Relaxed structures: KTl4Br5

In KTl4Br5, one Br atom in 15 (site 1 of 3) was replaced by S, Cl or Se. All runs used one cell of 30 atoms, in which the atoms and the lattice relaxed.

KTl4Br5 (Immm), relaxed in r2SCAN (VASP):
{"group": "Immm", "cell": {"a": 4.707, "b": 6.664, "c": 23.632}, "sites": [["Br", "2d", 0, 0.5, 0], ["Br", "4j", 0, 0.5, 0.2009], ["Br", "4j", 0, 0.5, 0.4025], ["K", "2a", 0, 0, 0], ["Tl", "4i", 0, 0, 0.1991], ["Tl", "4i", 0, 0, 0.3999]]}

KTl4Br5 (started in Immm), relaxed in PBEsol (VASP) (doubtful: it relaxed to a cell whose proportions differ from the given one's by over 8%):
{"group": "C2/m", "cell": {"a": 8.025, "b": 23.216, "c": 4.636, "beta": 125.27}, "sites": [["Br", "2d", 0, 0.5, 0.5], ["Br", "4h", 0, 0.099, 0.5], ["Br", "4h", 0, 0.2998, 0.5], ["K", "2a", 0, 0, 0], ["Tl", "4g", 0, 0.2, 0], ["Tl", "4g", 0, 0.4, 0]]}

KTl4Br5 (started in Immm), relaxed in LDA (SIESTA):
{"group": "C2/m", "cell": {"a": 7.825, "b": 22.629, "c": 4.52, "beta": 125.27}, "sites": [["Br", "2d", 0, 0.5, 0.5], ["Br", "4h", 0, 0.0976, 0.5], ["Br", "4h", 0, 0.2993, 0.5], ["K", "2a", 0, 0, 0], ["Tl", "4g", 0, 0.1992, 0], ["Tl", "4g", 0, 0.4, 0]]}

S substituting for Br (site 1 of 3) in KTl4Br5 (Immm), 1 in 15, relaxed in r2SCAN (VASP):
{"group": "C2/m", "cell": {"a": 8.073, "b": 23.472, "c": 11.406, "beta": 90.33}, "sites": [["Br", "4h", 0, 0.1983, 0.5], ["Br", "4h", 0, 0.4018, 0.5], ["Br", "4i", 0.1688, 0.5, 0.1704], ["Br", "8j", 0.1642, 0.0988, 0.1669], ["Br", "8j", 0.1702, 0.3032, 0.1689], ["K", "2a", 0, 0, 0], ["K", "4i", 0.1714, 0.5, 0.6655], ["S", "2c", 0, 0, 0.5], ["Tl", "4g", 0, 0.2021, 0], ["Tl", "4g", 0, 0.4007, 0], ["Tl", "8j", 0.1514, 0.089, 0.6483], ["Tl", "8j", 0.1634, 0.2986, 0.6681]]}

S substituting for Br (site 1 of 3) in KTl4Br5 (Immm), 1 in 15, relaxed in PBEsol (VASP) (doubtful: it relaxed to a cell whose proportions differ from the given one's by over 8%):
{"group": "C2/m", "cell": {"a": 7.935, "b": 23.068, "c": 11.218, "beta": 90.2}, "sites": [["Br", "4g", 0, 0.0999, 0], ["Br", "4g", 0, 0.3022, 0], ["Br", "4i", 0.1679, 0, 0.6698], ["Br", "8j", 0.1645, 0.3996, 0.6668], ["Br", "8j", 0.17, 0.1963, 0.6687], ["K", "2d", 0, 0.5, 0.5], ["K", "4i", 0.1724, 0, 0.1647], ["S", "2b", 0, 0.5, 0], ["Tl", "4h", 0, 0.0991, 0.5], ["Tl", "4h", 0, 0.2967, 0.5], ["Tl", "8j", 0.1517, 0.4109, 0.1489], ["Tl", "8j", 0.1636, 0.2024, 0.1681]]}

S substituting for Br (site 1 of 3) in KTl4Br5 (Immm), 1 in 15, relaxed in LDA (SIESTA):
{"group": "C2/m", "cell": {"a": 7.753, "b": 22.53, "c": 10.94, "beta": 90.3}, "sites": [["Br", "4h", 0, 0.1986, 0.5], ["Br", "4h", 0, 0.4014, 0.5], ["Br", "4i", 0.1664, 0.5, 0.1688], ["Br", "8j", 0.1639, 0.0997, 0.1653], ["Br", "8j", 0.1718, 0.3039, 0.1704], ["K", "2a", 0, 0, 0], ["K", "4i", 0.1739, 0.5, 0.6651], ["S", "2c", 0, 0, 0.5], ["Tl", "4g", 0, 0.204, 0], ["Tl", "4g", 0, 0.401, 0], ["Tl", "8j", 0.1532, 0.0902, 0.6513], ["Tl", "8j", 0.1643, 0.2987, 0.6675]]}

Cl substituting for Br (site 1 of 3) in KTl4Br5 (Immm), 1 in 15, relaxed in r2SCAN (VASP):
{"group": "C2/m", "cell": {"a": 8.139, "b": 23.572, "c": 11.506, "beta": 90.05}, "sites": [["Br", "4h", 0, 0.2007, 0.5], ["Br", "4h", 0, 0.4031, 0.5], ["Br", "4i", 0.163, 0.5, 0.1685], ["Br", "8j", 0.1651, 0.0978, 0.1661], ["Br", "8j", 0.1698, 0.3005, 0.1691], ["Cl", "2c", 0, 0, 0.5], ["K", "2a", 0, 0, 0], ["K", "4i", 0.1779, 0.5, 0.6624], ["Tl", "4g", 0, 0.2002, 0], ["Tl", "4g", 0, 0.4002, 0], ["Tl", "8j", 0.1642, 0.0977, 0.663], ["Tl", "8j", 0.1656, 0.3007, 0.6667]]}

Cl substituting for Br (site 1 of 3) in KTl4Br5 (Immm), 1 in 15, relaxed in PBEsol (VASP) (doubtful: it relaxed to a cell whose proportions differ from the given one's by over 8%):
{"group": "C2/m", "cell": {"a": 8.008, "b": 23.156, "c": 11.327, "beta": 90.06}, "sites": [["Br", "4g", 0, 0.2, 0], ["Br", "4g", 0, 0.4014, 0], ["Br", "4i", 0.1627, 0.5, 0.3313], ["Br", "8j", 0.1652, 0.0993, 0.3339], ["Br", "8j", 0.1695, 0.3012, 0.3312], ["Cl", "2a", 0, 0, 0], ["K", "2c", 0, 0, 0.5], ["K", "4i", 0.1782, 0.5, 0.8379], ["Tl", "4h", 0, 0.201, 0.5], ["Tl", "4h", 0, 0.4004, 0.5], ["Tl", "8j", 0.1645, 0.0978, 0.8366], ["Tl", "8j", 0.1657, 0.2998, 0.8333]]}

Cl substituting for Br (site 1 of 3) in KTl4Br5 (Immm), 1 in 15, relaxed in LDA (SIESTA):
{"group": "C2/m", "cell": {"a": 7.808, "b": 22.57, "c": 11.04, "beta": 90.0}, "sites": [["Br", "4g", 0, 0.2006, 0], ["Br", "4g", 0, 0.4031, 0], ["Br", "4i", 0.1624, 0.5, 0.3312], ["Br", "8j", 0.1651, 0.098, 0.3343], ["Br", "8j", 0.17, 0.301, 0.3306], ["Cl", "2a", 0, 0, 0], ["K", "2c", 0, 0, 0.5], ["K", "4i", 0.178, 0.5, 0.8373], ["Tl", "4h", 0, 0.2008, 0.5], ["Tl", "4h", 0, 0.4003, 0.5], ["Tl", "8j", 0.1637, 0.0974, 0.8372], ["Tl", "8j", 0.1658, 0.3007, 0.8334]]}

Se substituting for Br (site 1 of 3) in KTl4Br5 (Immm), 1 in 15, relaxed in r2SCAN (VASP):
{"group": "C2/m", "cell": {"a": 8.104, "b": 23.51, "c": 11.437, "beta": 90.36}, "sites": [["Br", "4h", 0, 0.1991, 0.5], ["Br", "4h", 0, 0.4015, 0.5], ["Br", "4i", 0.1707, 0.5, 0.1683], ["Br", "8j", 0.1646, 0.0989, 0.1662], ["Br", "8j", 0.1696, 0.3024, 0.1685], ["K", "2a", 0, 0, 0], ["K", "4i", 0.1644, 0.5, 0.6689], ["Se", "2c", 0, 0, 0.5], ["Tl", "4g", 0, 0.202, 0], ["Tl", "4g", 0, 0.4004, 0], ["Tl", "8j", 0.1552, 0.0919, 0.6529], ["Tl", "8j", 0.1646, 0.299, 0.6678]]}

Se substituting for Br (site 1 of 3) in KTl4Br5 (Immm), 1 in 15, relaxed in PBEsol (VASP) (doubtful: it relaxed to a cell whose proportions differ from the given one's by over 8%):
{"group": "C2/m", "cell": {"a": 7.963, "b": 23.103, "c": 11.243, "beta": 90.25}, "sites": [["Br", "4g", 0, 0.1003, 0], ["Br", "4g", 0, 0.3014, 0], ["Br", "4i", 0.1703, 0, 0.6682], ["Br", "8j", 0.1648, 0.3995, 0.666], ["Br", "8j", 0.1695, 0.1969, 0.6682], ["K", "2d", 0, 0.5, 0.5], ["K", "4i", 0.1652, 0, 0.1682], ["Se", "2b", 0, 0.5, 0], ["Tl", "4h", 0, 0.0996, 0.5], ["Tl", "4h", 0, 0.297, 0.5], ["Tl", "8j", 0.1554, 0.4081, 0.1536], ["Tl", "8j", 0.1645, 0.2018, 0.1676]]}

Se substituting for Br (site 1 of 3) in KTl4Br5 (Immm), 1 in 15, relaxed in LDA (SIESTA):
{"group": "C2/m", "cell": {"a": 7.78, "b": 22.579, "c": 10.971, "beta": 90.31}, "sites": [["Br", "4h", 0, 0.1993, 0.5], ["Br", "4h", 0, 0.401, 0.5], ["Br", "4i", 0.1689, 0.5, 0.1668], ["Br", "8j", 0.1645, 0.0995, 0.165], ["Br", "8j", 0.1704, 0.3028, 0.1692], ["K", "2a", 0, 0, 0], ["K", "4i", 0.166, 0.5, 0.6685], ["Se", "2c", 0, 0, 0.5], ["Tl", "4g", 0, 0.203, 0], ["Tl", "4g", 0, 0.4007, 0], ["Tl", "8j", 0.1569, 0.0929, 0.6558], ["Tl", "8j", 0.1651, 0.2991, 0.6673]]}
